Relaxed structures: Se

In pure Se, one Se atom in 27 was replaced by Cl, Br or Bi. All runs used one cell of 27 atoms, in which the atoms and the lattice relaxed.

Se (P3221), relaxed in PBEsol (GPAW) (doubtful: the k-mesh, or the interpolation on it, may be too coarse):
{"group": "P3_221", "cell": {"a": 4.097, "c": 5.113}, "sites": [["Se", "3b", 0, 0.2415, "5/6"]]}

Cl substituting for Se in Se (P3221), 1 in 27, relaxed in PBEsol (GPAW) (doubtful: the k-mesh, or the interpolation on it, may be too coarse):
27
Lattice="-0.0191 -6.9433 -5.2624 5.9966 3.4622 -5.2253 6.0227 -3.4551 5.2624" pbc="T T T"
Cl 5.572 -2.768 -8.738
Se 7.318 -3.561 -6.75
Se 9.373 -4.203 -5.333
Se 5.665 -4.302 -5.195
Se 7.535 -0.823 -5.209
Se 3.447 -0.827 -5.123
Se 3.508 -6.045 -3.564
Se 7.483 -6.093 -3.458
Se 1.519 -2.604 -3.529
Se 5.55 -2.607 -3.456
Se 9.462 -2.528 -3.475
Se 7.495 0.878 -3.475
Se 3.465 0.862 -3.424
Se 4.98 -6.874 -1.865
Se 2.978 -3.442 -1.757
Se 8.971 -6.927 -1.714
Se 6.996 -3.443 -1.707
Se 4.982 0.012 -1.718
Se 8.949 -0.007 -1.741
Se 10.957 -3.289 -1.618
Se 11.428 -1.188 -0.201
Se 7.52 -7.765 -0.011
Se 5.491 -4.312 -0.019
Se 3.506 -0.84 -0.008
Se 7.499 -0.832 0.032
Se 5.489 -2.642 1.731
Se 6.9 -3.589 3.47

Br substituting for Se in Se (P3221), 1 in 27, relaxed in PBEsol (GPAW) (doubtful: the k-mesh, or the interpolation on it, may be too coarse):
27
Lattice="-0.0316 -6.9693 -5.2761 6.0231 3.4774 -5.2257 6.0514 -3.4573 5.2761" pbc="T T T"
Br 5.568 -2.743 -8.749
Se 7.351 -3.579 -6.718
Se 9.448 -4.223 -5.3
Se 5.686 -4.311 -5.18
Se 7.564 -0.821 -5.206
Se 3.464 -0.819 -5.138
Se 3.499 -6.077 -3.56
Se 7.516 -6.102 -3.467
Se 1.512 -2.618 -3.529
Se 9.505 -2.539 -3.473
Se 7.53 0.883 -3.473
Se 5.572 -2.611 -3.448
Se 3.498 0.874 -3.436
Se 4.982 -6.894 -1.857
Se 2.974 -3.458 -1.759
Se 8.994 -6.919 -1.707
Se 7.018 -3.448 -1.701
Se 4.997 0.023 -1.715
Se 8.988 0.002 -1.739
Se 10.993 -3.331 -1.646
Se 11.484 -1.193 -0.228
Se 7.531 -7.763 -0.012
Se 5.514 -4.317 -0.018
Se 3.518 -0.831 -0.005
Se 7.544 -0.819 0.04
Se 5.512 -2.645 1.729
Se 6.927 -3.594 3.46

Bi substituting for Se in Se (P3221), 1 in 27, relaxed in PBEsol (GPAW) (doubtful: the k-mesh, or the interpolation on it, may be too coarse):
27
Lattice="-0.0391 -7.151 -5.2175 6.0827 3.5118 -5.0707 6.2125 -3.5416 5.2175" pbc="T T T"
Bi 5.441 -2.551 -8.565
Se 7.14 -3.673 -6.721
Se 5.554 -4.401 -5.079
Se 9.719 -4.423 -5.103
Se 3.516 -0.942 -5.082
Se 1.366 -4.542 -4.972
Se 7.652 -0.947 -5.033
Se 7.749 -6.338 -3.475
Se 3.557 -6.328 -3.436
Se 1.522 -2.805 -3.368
Se 5.631 -2.726 -3.351
Se 3.61 0.83 -3.407
Se 9.714 -2.735 -3.348
Se 7.679 0.79 -3.348
Se 9.331 -7.072 -1.87
Se 5.139 -7.134 -1.76
Se 3.052 -3.613 -1.676
Se 7.138 -3.591 -1.664
Se 9.197 -0.054 -1.663
Se 5.068 0.024 -1.667
Se 11.173 -3.583 -1.593
Se 5.661 -4.443 0.039
Se 11.814 -0.975 0.025
Se 3.565 -0.843 0.042
Se 7.723 -0.916 0.051
Se 5.665 -2.706 1.726
Se 7.155 -3.477 3.454
